Relaxed structures: Ti2AgIn

In Ti2AgIn, every Ti atom was replaced by Zr or Hf. Each began in the structure of Ti2AgIn, and the atoms and the lattice relaxed within its symmetry.

Zr2AgIn (P4mm), held on the lattice of Ti2AgIn, relaxed in LDA (GPAW):
{"group": "P4mm", "cell": {"a": 3.282, "c": 6.305}, "sites": [["Ag", "1a", 0, 0, 0.6181], ["In", "1b", 0.5, 0.5, 0.3887], ["Zr", "1a", 0, 0, 0.1275], ["Zr", "1b", 0.5, 0.5, 0.8657]]}
